Relaxed structures: ZrSi2

One point defect at a time was put into ZrSi2: Zr vacancy; N interstitial. The perfect cell has 36 atoms. Its lattice was held, and the atoms relaxed.

ZrSi2 (Fddd), relaxed in PBE:
{"group": "Fddd", "origin": 2, "cell": {"a": 5.109, "b": 8.678, "c": 9.006}, "sites": [["Si", "16f", 0.125, 0.2798, 0.125], ["Zr", "8b", 0.125, 0.125, 0.625]]}

A neutral Zr vacancy in ZrSi2 (Fddd), 36-atom cell, relaxed in PBE:
{"group": "C222", "cell": {"a": 9.006, "b": 15.328, "c": 8.678}, "sites": [["Si", "4i", 0, 0, 0.1457], ["Si", "4j", 0, 0.5, 0.3467], ["Si", "4k", 0.25, 0.25, 0.593], ["Si", "4k", 0.25, 0.25, 0.9047], ["Si", "8l", 0.0006, 0.3327, 0.158], ["Si", "8l", 0.0011, 0.1667, 0.6541], ["Si", "8l", 0.242, 0.0773, 0.4157], ["Si", "8l", 0.2496, 0.4163, 0.1021], ["Zr", "2b", 0, 0.5, 0], ["Zr", "4g", 0, 0.1672, 0], ["Zr", "4h", 0, 0.3342, 0.5], ["Zr", "4k", 0.25, 0.25, 0.2552], ["Zr", "8l", 0.2495, 0.4172, 0.7535]]}

A neutral Zr vacancy in ZrSi2 (Fddd), 36-atom cell, relaxed in r2SCAN:
{"group": "C222", "cell": {"a": 8.978, "b": 15.31, "c": 8.679}, "sites": [["Si", "4i", 0, 0, 0.1433], ["Si", "4j", 0, 0.5, 0.3481], ["Si", "4k", 0.25, 0.25, 0.5943], ["Si", "4k", 0.25, 0.25, 0.903], ["Si", "8l", 0.0008, 0.3328, 0.1564], ["Si", "8l", 0.0012, 0.167, 0.6525], ["Si", "8l", 0.2433, 0.0772, 0.4143], ["Si", "8l", 0.2499, 0.4164, 0.1043], ["Zr", "2b", 0, 0.5, 0], ["Zr", "4g", 0, 0.1671, 0], ["Zr", "4h", 0, 0.3342, 0.5], ["Zr", "4k", 0.25, 0.25, 0.2553], ["Zr", "8l", 0.2497, 0.4172, 0.7533]]}

A neutral N interstitial in ZrSi2 (Fddd), 36-atom cell, relaxed in PBE:
{"group": "C2", "cell": {"a": 15.328, "b": 9.006, "c": 8.678, "beta": 90.0}, "sites": [["N", "2a", 0, 0.2091, 0], ["Si", "4c", 0.0006, 0.9943, 0.6512], ["Si", "4c", 0.0009, 0.5066, 0.8459], ["Si", "4c", 0.0827, 0.2432, 0.409], ["Si", "4c", 0.0838, 0.7461, 0.594], ["Si", "4c", 0.085, 0.7426, 0.9004], ["Si", "4c", 0.0884, 0.2674, 0.1174], ["Si", "4c", 0.1664, 0.4932, 0.6533], ["Si", "4c", 0.1668, 0.497, 0.3475], ["Si", "4c", 0.1672, 0.9952, 0.1543], ["Si", "4c", 0.1675, 0.9941, 0.8464], ["Si", "4c", 0.2488, 0.2455, 0.5979], ["Si", "4c", 0.2492, 0.2466, 0.9057], ["Zr", "2a", 0, 0.9821, 0], ["Zr", "2b", 0, 0.4965, 0.5], ["Zr", "4c", 0.0808, 0.2462, 0.7603], ["Zr", "4c", 0.084, 0.7471, 0.2516], ["Zr", "4c", 0.1673, 0.9948, 0.5001], ["Zr", "4c", 0.168, 0.5005, 0.9995], ["Zr", "4c", 0.2499, 0.745, 0.7485]]}

A neutral N interstitial in ZrSi2 (Fddd), 36-atom cell, relaxed in r2SCAN:
{"group": "C2", "cell": {"a": 15.31, "b": 8.978, "c": 8.679, "beta": 90.0}, "sites": [["N", "2a", 0, 0.2083, 0], ["Si", "4c", 0.0006, 0.9942, 0.6492], ["Si", "4c", 0.001, 0.5069, 0.847], ["Si", "4c", 0.0824, 0.2428, 0.4058], ["Si", "4c", 0.084, 0.746, 0.5956], ["Si", "4c", 0.085, 0.7423, 0.8983], ["Si", "4c", 0.087, 0.2692, 0.117], ["Si", "4c", 0.1665, 0.4934, 0.6514], ["Si", "4c", 0.1667, 0.4968, 0.3493], ["Si", "4c", 0.1673, 0.9945, 0.1524], ["Si", "4c", 0.1676, 0.9941, 0.8483], ["Si", "4c", 0.2488, 0.2454, 0.5994], ["Si", "4c", 0.2492, 0.2467, 0.9038], ["Zr", "2a", 0, 0.9813, 0], ["Zr", "2b", 0, 0.4963, 0.5], ["Zr", "4c", 0.0812, 0.2463, 0.7596], ["Zr", "4c", 0.0838, 0.747, 0.2519], ["Zr", "4c", 0.1672, 0.9948, 0.5002], ["Zr", "4c", 0.168, 0.5007, 0.9995], ["Zr", "4c", 0.2496, 0.245, 0.2507]]}
